Relaxed structures: V3Fe4Ga

In V3Fe4Ga, a fraction x of the V atoms was replaced by W. Every composition used one cell of 8 atoms with 3 of these sites, and the atoms and the lattice relaxed.

V3Fe4Ga (Pmmm), spin-polarized, relaxed in r2SCAN (doubtful):
{"group": "Pmmm", "cell": {"a": 2.991, "b": 4.124, "c": 8.201}, "sites": [["Fe", "1f", 0.5, 0.5, 0], ["Fe", "1h", 0.5, 0.5, 0.5], ["Fe", "2s", 0.5, 0, 0.2446], ["Ga", "1c", 0, 0, 0.5], ["V", "1a", 0, 0, 0], ["V", "2r", 0, 0.5, 0.2542]]}

V2WFe4Ga (Pmmm), spin-polarized, relaxed in PBEsol:
{"group": "Pmmm", "cell": {"a": 2.902, "b": 4.047, "c": 8.083}, "sites": [["Fe", "1f", 0.5, 0.5, 0], ["Fe", "1h", 0.5, 0.5, 0.5], ["Fe", "2s", 0.5, 0, 0.2529], ["Ga", "1c", 0, 0, 0.5], ["V", "2r", 0, 0.5, 0.2575], ["W", "1a", 0, 0, 0]]}

VW2Fe4Ga (Pmmm), spin-polarized, relaxed in PBEsol:
{"group": "Pmmm", "cell": {"a": 2.886, "b": 4.14, "c": 8.253}, "sites": [["Fe", "1f", 0.5, 0.5, 0], ["Fe", "1h", 0.5, 0.5, 0.5], ["Fe", "2s", 0.5, 0, 0.2436], ["Ga", "1c", 0, 0, 0.5], ["V", "1a", 0, 0, 0], ["W", "2r", 0, 0.5, 0.2507]]}

W3Fe4Ga (Pmmm), spin-polarized, relaxed in PBEsol (doubtful):
{"group": "Pmmm", "cell": {"a": 2.966, "b": 4.157, "c": 8.262}, "sites": [["Fe", "1f", 0.5, 0.5, 0], ["Fe", "1h", 0.5, 0.5, 0.5], ["Fe", "2s", 0.5, 0, 0.2575], ["Ga", "1c", 0, 0, 0.5], ["W", "1a", 0, 0, 0], ["W", "2r", 0, 0.5, 0.2521]]}
